Relaxed structures: HfZrTi2O8

In HfZrTi2O8, one Ti atom in 6 (site 1 of 2) was replaced by Al or V. All runs used one cell of 36 atoms, in which the atoms and the lattice relaxed.

Al substituting for Ti (site 1 of 2) in HfZrTi2O8 (Cm), 1 in 6, spin-polarized, relaxed in r2SCAN:
36
Lattice="-2.8379 0 7.2065 5.3994 -5.8324 0.0416 5.3994 5.8324 0.0416" pbc="T T T"
Al 0.118 0 0.049
Ti 5.512 -1.933 0.066
Ti 5.512 1.933 0.066
O 7.33 -1.918 0.846
O 1.877 0 0.788
O 7.33 1.918 0.846
O -0.329 0 1.875
O 5.105 -1.981 1.961
O 5.105 1.981 1.961
Ti 6.933 -1.947 2.74
Ti 1.505 0 2.652
Ti 6.933 1.947 2.74
O 1.876 -1.947 2.845
O 1.876 1.947 2.845
O 7.28 0 2.869
O 3.368 -3.881 3.446
O 3.373 0 3.381
O 3.368 3.881 3.446
Hf 3.876 -1.936 3.609
Hf 9.268 0 3.645
Hf 3.876 1.936 3.609
O 5.879 -1.914 4.346
O 0.443 0 4.301
O 5.879 1.914 4.346
O -1.794 0 5.627
O 3.704 -1.914 5.655
O 3.704 1.914 5.655
Zr 5.737 -1.909 6.405
Zr 0.283 0 6.372
Zr 5.737 1.909 6.405
O 0.839 -1.961 6.54
O 0.839 1.961 6.54
O 6.323 0 6.641
O 2.406 -3.884 7.15
O 2.291 0 7.161
O 2.406 3.884 7.15

Al substituting for Ti (site 1 of 2) in HfZrTi2O8 (Cm), 1 in 6, spin-polarized, relaxed in PBEsol:
36
Lattice="-2.8328 0 7.1921 5.3862 -5.8181 0.0401 5.3862 5.8181 0.0401" pbc="T T T"
Al 0.12 0 0.043
Ti 5.492 -1.937 0.063
Ti 5.492 1.937 0.063
O 7.313 -1.919 0.843
O 1.881 0 0.787
O 7.313 1.919 0.843
O -0.326 0 1.875
O 5.091 -1.97 1.958
O 5.091 1.97 1.958
Ti 6.915 -1.94 2.73
Ti 1.504 0 2.65
Ti 6.915 1.94 2.73
O 1.867 -1.941 2.838
O 1.867 1.941 2.838
O 7.259 0 2.862
O 3.36 -3.871 3.434
O 3.365 0 3.375
O 3.36 3.871 3.434
Hf 3.869 -1.932 3.605
Hf 9.247 0 3.64
Hf 3.869 1.932 3.605
O 5.865 -1.912 4.339
O 0.45 0 4.291
O 5.865 1.912 4.339
O 3.694 -1.909 5.643
O -1.773 0 5.61
O 3.694 1.909 5.643
Zr 5.719 -1.906 6.394
Zr 0.285 0 6.358
Zr 5.719 1.906 6.394
O 0.834 -1.956 6.516
O 0.834 1.956 6.516
O 6.304 0 6.615
O 2.384 -3.866 7.139
O 2.28 0 7.148
O 2.384 3.866 7.139

V substituting for Ti (site 1 of 2) in HfZrTi2O8 (Cm), 1 in 6, spin-polarized, relaxed in r2SCAN:
36
Lattice="-2.8459 0 7.1967 5.4205 -5.8517 0.0438 5.4205 5.8517 0.0438" pbc="T T T"
Ti 5.525 -1.971 0.075
Ti 5.525 1.971 0.075
O 1.942 0 0.801
O 7.343 -1.95 0.853
O 7.343 1.95 0.853
O -0.291 0 1.86
O 5.137 -1.951 1.977
O 5.137 1.951 1.977
Ti 1.546 0 2.653
O 1.901 -1.956 2.849
Ti 6.962 -1.949 2.753
Ti 6.962 1.949 2.753
O 1.901 1.956 2.849
O 7.338 0 2.87
O 3.398 -3.903 3.439
O 3.38 0 3.411
O 3.398 3.903 3.439
Hf 3.893 -1.946 3.612
Hf 9.339 0 3.598
Hf 3.893 1.946 3.612
O 0.447 0 4.289
O 5.908 -1.924 4.353
O 5.908 1.924 4.353
O -1.773 0 5.631
O 3.717 -1.938 5.653
O 3.717 1.938 5.653
Zr 5.742 -1.956 6.409
Zr 0.339 0 6.364
Zr 5.742 1.956 6.409
O 0.837 -1.956 6.532
O 0.837 1.956 6.532
O 6.291 0 6.623
O 2.338 -3.883 7.137
V -2.753 0 7.148
O 2.305 0 7.134
O 2.338 3.883 7.137

V substituting for Ti (site 1 of 2) in HfZrTi2O8 (Cm), 1 in 6, spin-polarized, relaxed in PBEsol:
36
Lattice="-2.8411 0 7.1801 5.4044 -5.8333 0.041 5.4044 5.8333 0.041" pbc="T T T"
Ti 5.507 -1.966 0.071
Ti 5.507 1.966 0.071
O 7.323 -1.944 0.847
O 1.924 0 0.79
O 7.323 1.944 0.847
O -0.292 0 1.856
O 5.121 -1.947 1.969
O 5.121 1.947 1.969
Ti 1.538 0 2.648
Ti 6.942 -1.944 2.743
Ti 6.942 1.944 2.743
O 1.892 -1.95 2.839
O 1.892 1.95 2.839
O 7.313 0 2.856
O 3.385 -3.89 3.433
O 3.369 0 3.397
O 3.385 3.89 3.433
Hf 3.884 -1.94 3.6
Hf 9.313 0 3.581
Hf 3.884 1.94 3.6
O 5.889 -1.916 4.343
O 0.449 0 4.281
O 5.889 1.916 4.343
O 3.704 -1.931 5.638
O -1.766 0 5.613
O 3.704 1.931 5.638
Zr 0.331 0 6.349
Zr 5.719 -1.949 6.39
Zr 5.719 1.949 6.39
O 0.83 -1.951 6.514
O 0.83 1.951 6.514
O 6.266 0 6.609
O 2.329 -3.877 7.121
V -2.748 0 7.125
O 2.292 0 7.119
O 2.329 3.877 7.121
